P2Te2S (R-3m)

This crystal was built from Bi2Te2S (R-3m) by replacing Bi by P.

Method
VASP relaxed the cell in HSE06+D3, with PBE PAW potentials (P, S, Te_GW), a 450 eV cutoff, Gaussian smearing of 0.1 eV, 25% exact exchange screened at 0.2 1/Å, and energies, forces and stresses corrected to twice the k-points along each axis by r2SCAN's change. That geometry also served for RPA@r2SCAN (VASP). A copy was also relaxed with r2SCAN+D3(BJ) (VASP).

Computing times, on virtual CPUs of a shared Intel Xeon server
Method | k-points | One run
HSE06+D3 (VASP) | 4×4×4 | 5.9 min on 4 CPUs
r2SCAN+D3(BJ) (VASP) | 8×8×8 | 1.7 min on 1 CPU
r2SCAN+rVV10 (VASP) | 8×8×8 | 2.8 min on 1 CPU
HLE17 (VASP) | 8×8×8 | 1.9 min on 1 CPU
RPA@r2SCAN (VASP) | n/a | 41 min on 16 CPUs
One run is the wall time to compute the 5-atom cell from scratch, at fixed geometry with those k-points, plus any analysis of its bands, orbitals and charges, which differs between methods. Semilocal runs correct the energies, forces and stresses of HSE06+D3 (VASP) for a coarse k-mesh, and a single run's time leaves them out. The RPA's time for a cell covers about twenty starts of its program, on the primitive cell and several k-meshes, which count as one run.

A machine-learned potential finds that this structure, once disturbed, distorts and gains at least 5 meV per atom. Spin-orbit coupling is left out of the properties listed below, though the crystal holds Te. The formation energy's elemental references include orthorhombic P and the S8 molecule. The RPA's numerical error is about 5 meV per atom in a crystal with a clear gap and 15 in one without, or at times three times that, so it doesn't resolve smaller differences. HSE06+D3 (VASP): In tests on layered crystals, this functional mostly had a layer's own lattice within 1%, but put the layers 2 to 3% too far apart. The HSE06+D3 k-mesh is coarse, which can put its gap about 0.05 eV off.

Properties
Band gap (eV): HSE06+D3 gives 0.71, r2SCAN+D3(BJ) gives 0.46
Formation energy (eV/atom): r2SCAN+D3(BJ) gives 0.131, RPA@r2SCAN gives 0.147
Volume per atom (Å³): HSE06+D3 gives 22.55, r2SCAN+D3(BJ) gives 23.07
Harmonic-mean electron mass (m_e): r2SCAN+D3(BJ) gives 0.103

In HSE06+D3 the gap is indirect.

Stability
In r2SCAN+D3(BJ) it is unstable against its elements.

Structure
data_P2Te2S
_symmetry_space_group_name_H-M 'R-3m'
_symmetry_Int_Tables_number 166
_cell_length_a 3.72
_cell_length_b 3.72
_cell_length_c 28.213
_cell_angle_alpha 90
_cell_angle_beta 90
_cell_angle_gamma 120
loop_
_atom_site_label
_atom_site_fract_x
_atom_site_fract_y
_atom_site_fract_z
S1 0 0 0
Te1 0 0 0.2269
P1 0 0 0.3847